Relaxed structures: SnGeSiN4

In SnGeSiN4, one Sn atom in 4 (site 1 of 2) was replaced by Al or Ga. All runs used one cell of 28 atoms, in which the atoms and the lattice relaxed.

SnGeSiN4 (Pm), relaxed in PBE (VASP):
{"group": "Pm", "cell": {"a": 8.049, "b": 3.151, "c": 8.161, "beta": 117.54}, "sites": [["Ge", "1a", 0.7651, 0, 0.5968], ["Ge", "1a", 0.8281, 0, 0.2127], ["N", "1a", 0.033, 0, 0.6892], ["N", "1a", 0.3657, 0, 0.3801], ["N", "1a", 0.6454, 0, 0.9588], ["N", "1a", 0.6887, 0, 0.3397], ["N", "1b", 0.2672, 0.5, 0.0036], ["N", "1b", 0.341, 0.5, 0.7037], ["N", "1b", 0.7026, 0.5, 0.689], ["N", "1b", 0.9624, 0.5, 0.2517], ["Si", "1b", 0.1617, 0.5, 0.7661], ["Si", "1b", 0.5857, 0.5, 0.8286], ["Sn", "1a", 0.4098, 0, 0.1549], ["Sn", "1b", 0.2435, 0.5, 0.425]]}

Al substituting for Sn (site 1 of 2) in SnGeSiN4 (Pm), 1 in 4, spin-polarized, relaxed in PBE (VASP):
28
Lattice="0 -6.2449 0 8.2361 0 -0.1713 3.9657 3.1224 6.9353" pbc="T T T"
N 2.438 -1.561 0.11
N 2.402 -4.684 0.219
Ge 2.464 -3.097 1.131
Ge 2.464 -0.026 1.131
Ge 5.823 -3.122 1.514
Ge 5.823 -0.001 1.514
N 6.814 -4.684 1.91
N 6.803 -1.561 1.983
N 4.035 -3.103 2.157
N 9.242 -3.121 2.192
N 4.035 -0.02 2.157
N 9.242 -0.001 2.192
Si 8.423 -4.684 2.704
Si 8.463 -1.561 2.659
Sn 3.72 -3.134 4.185
Sn 3.72 0.012 4.185
N 8.436 -1.561 4.404
N 8.254 1.561 4.443
N 5.685 -3.23 4.518
N 5.685 0.107 4.518
N 11.019 1.561 4.822
N 2.937 -1.561 5.123
Sn 6.542 -1.561 5.132
Al 6.529 1.561 5.168
Si 9.512 1.561 5.634
Si 9.621 -1.561 5.673
N 9.464 -3.124 6.574
N 9.464 0.002 6.574

Ga substituting for Sn (site 1 of 2) in SnGeSiN4 (Pm), 1 in 4, spin-polarized, relaxed in PBE (VASP):
28
Lattice="0 -6.2458 0 8.2341 0 -0.1952 3.9446 3.1229 6.9508" pbc="T T T"
N 2.37 -1.561 0.131
N 2.338 -4.684 0.203
Ge 2.438 -3.104 1.13
Ge 2.438 -0.019 1.13
Ge 5.82 -3.124 1.523
Ge 5.82 0.001 1.523
N 6.819 -4.684 1.904
N 6.809 -1.561 1.955
N 4.015 -3.114 2.147
N 4.015 -0.009 2.147
N 9.243 -3.123 2.197
N 9.243 0 2.197
Si 8.422 -4.684 2.694
Si 8.453 -1.561 2.658
Sn 3.691 -3.134 4.178
Sn 3.691 0.011 4.178
N 5.677 -3.197 4.412
N 8.419 -1.561 4.409
N 5.677 0.074 4.412
N 8.294 1.561 4.439
N 11.054 1.561 4.869
N 2.919 -1.561 5.134
Sn 6.522 -1.561 5.136
Ga 6.508 1.561 5.164
Si 9.608 -1.561 5.682
Si 9.531 1.561 5.657
N 9.451 -3.122 6.586
N 9.451 -0.001 6.586
